Relaxed structures: KYF4

In KYF4, every K atom was replaced by Na, Rb or Cs. Each began in the structure of KYF4, and the atoms and the lattice relaxed within its symmetry.

NaYF4 (R-3m), relaxed in PBEsol (VASP):
{"group": "R-3m", "cell": {"a": 3.892, "c": 18.85}, "sites": [["F", "6c", 0, 0, 0.1133], ["F", "6c", 0, 0, 0.3612], ["Na", "3b", 0, 0, 0.5], ["Y", "3a", 0, 0, 0]]}

RbYF4 (R-3m), held on the lattice of KYF4, relaxed in PBEsol (VASP):
{"group": "R-3m", "cell": {"a": 3.961, "c": 20.748}, "sites": [["F", "6c", 0, 0, 0.1017], ["F", "6c", 0, 0, 0.3551], ["Rb", "3b", 0, 0, 0.5], ["Y", "3a", 0, 0, 0]]}
